Relaxed structures: Hf3ZrN4

Hydrostatic pressure was applied to Hf3ZrN4. The atoms and the lattice relaxed at each pressure.

Hf3ZrN4 (Cmmm), at 1.5 GPa, relaxed in PBE (VASP):
{"group": "Cmmm", "cell": {"a": 6.426, "b": 9.087, "c": 3.21}, "sites": [["Hf", "2d", 0, 0, 0.5], ["Hf", "4e", 0.25, 0.25, 0], ["N", "4g", 0.2427, 0, 0], ["N", "4j", 0, 0.2464, 0.5], ["Zr", "2c", 0, 0.5, 0.5]]}

Hf3ZrN4 (Cmmm), at 3 GPa, relaxed in PBE (VASP):
{"group": "Cmmm", "cell": {"a": 6.414, "b": 9.07, "c": 3.205}, "sites": [["Hf", "2d", 0, 0, 0.5], ["Hf", "4e", 0.25, 0.25, 0], ["N", "4g", 0.2428, 0, 0], ["N", "4j", 0, 0.2464, 0.5], ["Zr", "2c", 0, 0.5, 0.5]]}

Hf3ZrN4 (Cmmm), at 6 GPa, relaxed in PBE (VASP):
{"group": "Cmmm", "cell": {"a": 6.391, "b": 9.038, "c": 3.193}, "sites": [["Hf", "2d", 0, 0, 0.5], ["Hf", "4e", 0.25, 0.25, 0], ["N", "4g", 0.243, 0, 0], ["N", "4j", 0, 0.2465, 0.5], ["Zr", "2c", 0, 0.5, 0.5]]}
